Relaxed structures: CuTeSe

Films of CuTeSe were cut with (001) or (110) faces. Each has the bulk's composition, and bare surfaces. Indices refer to the conventional cell of the ordered crystal (P213). The in-plane lattice was held at the bulk's, and all atoms relaxed.

CuTeSe (P213), relaxed in PBEsol (GPAW):
{"group": "P2_13", "cell": {"a": 6.28}, "sites": [["Cu", "4a", 0.0127, 0.0127, 0.0127], ["Se", "4a", 0.1148, 0.8852, 0.3852], ["Te", "4a", 0.1235, 0.6235, 0.8765]]}

CuTeSe (P213), relaxed in optPBE-vdW (VASP):
{"group": "P2_13", "cell": {"a": 6.482}, "sites": [["Cu", "4a", 0.011, 0.011, 0.011], ["Se", "4a", 0.1126, 0.8874, 0.3874], ["Te", "4a", 0.1192, 0.6192, 0.8808]]}

The (001) surface of CuTeSe (P213), 9.4 Å film, relaxed in PBEsol (GPAW):
18
Lattice="6.2805 0 0 0 6.2805 0 0 0 20.8441" pbc="T T F"
Te 5.459 2.422 6.344
Se 3.986 5.527 6.454
Cu 6.101 0.056 7.398
Cu 3.227 3.351 7.373
Se 0.784 4.016 7.59
Te 2.35 0.849 7.667
Se 5.487 0.793 9.719
Te 3.915 3.95 9.822
Cu 3.081 0.173 10.175
Cu 6.221 2.967 10.669
Te 0.775 5.471 11.023
Se 2.347 2.348 11.125
Te 5.49 2.291 13.177
Se 3.925 5.405 13.254
Cu 2.96 3.084 13.446
Cu 0.087 6.069 13.471
Se 0.846 3.894 14.39
Te 2.319 0.718 14.5

The (001) surface of CuTeSe (P213), 9.4 Å film, relaxed in optPBE-vdW (VASP):
18
Lattice="6.4816 0 0 0 6.4816 0 0 0 20.8441" pbc="T T F"
Te 5.67 2.535 6.22
Se 4.1 5.734 6.357
Cu 6.297 0.08 7.287
Cu 3.36 3.483 7.274
Se 0.804 4.161 7.468
Te 2.44 0.89 7.562
Se 5.663 0.818 9.71
Te 4.004 4.069 9.827
Cu 3.154 0.185 10.152
Cu 6.395 3.056 10.692
Te 0.763 5.654 11.017
Se 2.422 2.423 11.134
Te 5.681 2.351 13.282
Se 4.045 5.561 13.376
Cu 3.056 3.161 13.557
Cu 0.119 6.239 13.57
Se 0.86 3.988 14.487
Te 2.429 0.706 14.624

The (110) surface of CuTeSe (P213), 8.9 Å film, relaxed in PBEsol (GPAW):
24
Lattice="6.2805 0 0 0 8.8819 0 0 0 21.7133" pbc="T T F"
Se 5.26 2.669 6.448
Te 5.386 5.598 7.437
Se 0.816 7.58 7.514
Cu 3.371 2.376 7.829
Cu 3.065 6.733 7.889
Te 0.799 2.331 8.24
Te 3.972 0.06 8.674
Cu 0.189 8.86 9.59
Cu 6.16 4.476 9.752
Te 2.352 5.478 9.944
Se 3.892 3.418 9.956
Se 2.423 0.018 10.755
Se 5.563 6.643 10.959
Te 5.492 1.183 11.769
Se 0.751 3.244 11.758
Cu 3.02 2.186 11.962
Cu 3.329 6.683 12.124
Te 0.832 6.601 13.04
Te 3.939 4.331 13.473
Cu 6.205 8.81 13.824
Cu 0.231 4.286 13.884
Se 3.956 7.964 14.199
Te 2.246 1.064 14.276
Se 2.12 3.993 15.265
